Monoclinic La6SbBi2As3 from first principles

La6SbBi2As3 was built from La6SbBi5 (C2/m) by replacing 60% of the Bi by As in an ordered pattern.

Structure relaxed by PBEsol in the program VASP. Also run on that structure: the hybrid HSE06 (VASP) and r2SCAN (VASP). Relaxed separately: the machine-learned potential PET-OMAD-S.

Computing times, on virtual CPUs of a shared Intel Xeon server
Method | k-points | One run
PBEsol (VASP) | 5×5×5 | 3.6 min on 16 CPUs
r2SCAN (VASP) | 5×5×5 | 33 min on 8 CPUs
HSE06 (VASP) | 6×6×6 | 2.5 h on 16 CPUs
PET-OMAD-S | n/a | under 1 s on 1 CPU
One run is the wall time to compute the 12-atom cell from scratch, at fixed geometry with those k-points, plus any analysis of its bands, orbitals and charges, which differs between methods. HSE06 (VASP) takes its exact exchange from every second k-point along each axis.

HSE06 tends to make a metal's bands too wide and its moments too large, so a GGA is often nearer to measurement. The density of states is a broadened average over interpolated bands, and can be 20% or more from the value at the Fermi level itself.

The crystal is monoclinic (C2). Its primitive cell in fractional coordinates:
a, b, c = 7.747, 7.747, 7.734 Å; α, β, γ = 99.75°, 99.75°, 120.06°
Sb 0.5044 0.4956 0.5
La 0.2299 0.2544 0.7542
La 0.7456 0.7701 0.2458
La 0.9288 0.5859 0.7566
La 0.0847 0.403 0.2454
La 0.4141 0.0712 0.2434
La 0.597 0.9153 0.7546
As 0.0018 0.9982 0
As 0.3332 0.6668 0
As 0.8305 0.1695 0.5
Bi 0.6632 0.3368 0
Bi 0.1667 0.8333 0.5

At 0 K, PET-OMAD-S finds no imaginary vibration at the zone centre. Its PBEsol energy of mixing from La6SbBi5 and La6SbAs5 in the C2/m structure is +23 meV/atom.

Property | Method and value
Formation energy (eV/atom) | PBEsol gives −1.303, PET-OMAD-S gives −1.145
Volume per atom (Å³) | PBEsol gives 31.50, PET-OMAD-S gives 32.05
Bulk modulus (GPa) | PET-OMAD-S gives 53
Density of states within 0.4 eV of E_F (states/eV per atom) | PBEsol gives 0.23, HSE06 gives 0.11, r2SCAN gives 0.14

It has no band gap in PBEsol. It has none in HSE06 either. PBEsol in the program GPAW has no result, as it didn't converge within the allowed steps.